Relaxed structures: Sc2InAlN4

One point defect at a time was put into Sc2InAlN4: Al-on-Sc antisite (site 2 of 2); In vacancy; Sc-on-In antisite. The perfect cell has 32 atoms. Its lattice was held, and the atoms relaxed.

A neutral Al-on-Sc antisite (site 2 of 2) in Sc2InAlN4 (P2/m), 32-atom cell, relaxed in r2SCAN (VASP):
{"group": "C2/m", "cell": {"a": 12.541, "b": 6.337, "c": 8.879, "beta": 91.17}, "sites": [["Al", "2a", 0, 0, 0], ["Al", "8j", 0.1241, 0.2448, 0.2462], ["In", "2c", 0, 0, 0.5], ["In", "2d", 0, 0.5, 0.5], ["In", "4i", 0.2496, 0.5, 0.0001], ["N", "4i", 0.0043, 0.5, 0.2451], ["N", "4i", 0.0076, 0, 0.2353], ["N", "4i", 0.2432, 0.5, 0.2514], ["N", "4i", 0.2459, 0, 0.2525], ["N", "8j", 0.1175, 0.2395, 0.0101], ["N", "8j", 0.1277, 0.2478, 0.49], ["Sc", "2b", 0, 0.5, 0], ["Sc", "4i", 0.2488, 0.5, 0.4988], ["Sc", "8j", 0.1236, 0.2488, 0.7536]]}

A neutral Al-on-Sc antisite (site 2 of 2) in Sc2InAlN4 (P2/m), 32-atom cell, relaxed in PBEsol (VASP):
{"group": "C2/m", "cell": {"a": 12.473, "b": 6.315, "c": 8.844, "beta": 91.32}, "sites": [["Al", "2a", 0, 0, 0], ["Al", "8j", 0.1242, 0.2455, 0.2467], ["In", "2c", 0, 0, 0.5], ["In", "2d", 0, 0.5, 0.5], ["In", "4i", 0.2495, 0.5, 0], ["N", "4i", 0.0039, 0.5, 0.2446], ["N", "4i", 0.0073, 0, 0.2357], ["N", "4i", 0.2437, 0.5, 0.2523], ["N", "4i", 0.2468, 0, 0.2535], ["N", "8j", 0.1173, 0.2399, 0.0098], ["N", "8j", 0.1283, 0.2479, 0.4905], ["Sc", "2b", 0, 0.5, 0], ["Sc", "4i", 0.2489, 0.5, 0.4989], ["Sc", "8j", 0.1237, 0.249, 0.7533]]}

A neutral In vacancy in Sc2InAlN4 (P2/m), 32-atom cell, spin-polarized, relaxed in r2SCAN (VASP):
{"group": "C2/m", "cell": {"a": 12.541, "b": 6.337, "c": 8.879, "beta": 91.17}, "sites": [["Al", "8j", 0.1236, 0.2408, 0.7576], ["In", "2b", 0, 0.5, 0], ["In", "4i", 0.2495, 0.5, 0.5002], ["N", "4i", 0.0079, 0.5, 0.7482], ["N", "4i", 0.0083, 0, 0.7439], ["N", "4i", 0.2427, 0, 0.7543], ["N", "4i", 0.2497, 0.5, 0.7543], ["N", "8j", 0.1211, 0.2506, 0.5091], ["N", "8j", 0.1319, 0.2592, 0.9885], ["Sc", "2c", 0, 0, 0.5], ["Sc", "2d", 0, 0.5, 0.5], ["Sc", "4i", 0.2427, 0, 0.9989], ["Sc", "8j", 0.1198, 0.2435, 0.2391]]}

A neutral In vacancy in Sc2InAlN4 (P2/m), 32-atom cell, spin-polarized, relaxed in PBEsol (VASP) (doubtful):
{"group": "C2/m", "cell": {"a": 12.473, "b": 6.315, "c": 8.844, "beta": 91.32}, "sites": [["Al", "8j", 0.1239, 0.2425, 0.7571], ["In", "2b", 0, 0.5, 0], ["In", "4i", 0.2496, 0.5, 0.5001], ["N", "4i", 0.0073, 0, 0.744], ["N", "4i", 0.0074, 0.5, 0.7474], ["N", "4i", 0.2437, 0, 0.7544], ["N", "4i", 0.2495, 0.5, 0.7548], ["N", "8j", 0.1205, 0.2506, 0.5094], ["N", "8j", 0.1323, 0.2585, 0.9897], ["Sc", "2c", 0, 0, 0.5], ["Sc", "2d", 0, 0.5, 0.5], ["Sc", "4i", 0.2427, 0, 0.9984], ["Sc", "8j", 0.1193, 0.2434, 0.2384]]}

A neutral Sc-on-In antisite in Sc2InAlN4 (P2/m), 32-atom cell, relaxed in r2SCAN (VASP):
{"group": "C2/m", "cell": {"a": 12.541, "b": 6.337, "c": 8.879, "beta": 91.17}, "sites": [["Al", "8j", 0.124, 0.2487, 0.7514], ["In", "2b", 0, 0.5, 0], ["In", "4i", 0.2495, 0.5, 0.5003], ["N", "4i", 0.0035, 0, 0.7508], ["N", "4i", 0.0055, 0.5, 0.7469], ["N", "4i", 0.242, 0.5, 0.7541], ["N", "4i", 0.2432, 0, 0.754], ["N", "8j", 0.1212, 0.2491, 0.5098], ["N", "8j", 0.127, 0.2441, 0.9932], ["Sc", "2a", 0, 0, 0], ["Sc", "2c", 0, 0, 0.5], ["Sc", "2d", 0, 0.5, 0.5], ["Sc", "4i", 0.2494, 0.5, 0.9994], ["Sc", "8j", 0.1258, 0.2496, 0.2498]]}

A neutral Sc-on-In antisite in Sc2InAlN4 (P2/m), 32-atom cell, relaxed in PBEsol (VASP):
{"group": "C2/m", "cell": {"a": 12.473, "b": 6.315, "c": 8.844, "beta": 91.32}, "sites": [["Al", "8j", 0.1238, 0.2484, 0.7517], ["In", "2b", 0, 0.5, 0], ["In", "4i", 0.2494, 0.5, 0.5004], ["N", "4i", 0.0027, 0, 0.7509], ["N", "4i", 0.0049, 0.5, 0.7463], ["N", "4i", 0.2422, 0.5, 0.7548], ["N", "4i", 0.2436, 0, 0.7547], ["N", "8j", 0.1206, 0.2489, 0.5094], ["N", "8j", 0.1273, 0.2431, 0.9942], ["Sc", "2a", 0, 0, 0], ["Sc", "2c", 0, 0, 0.5], ["Sc", "2d", 0, 0.5, 0.5], ["Sc", "4i", 0.2494, 0.5, 0.9993], ["Sc", "8j", 0.1259, 0.2495, 0.2497]]}
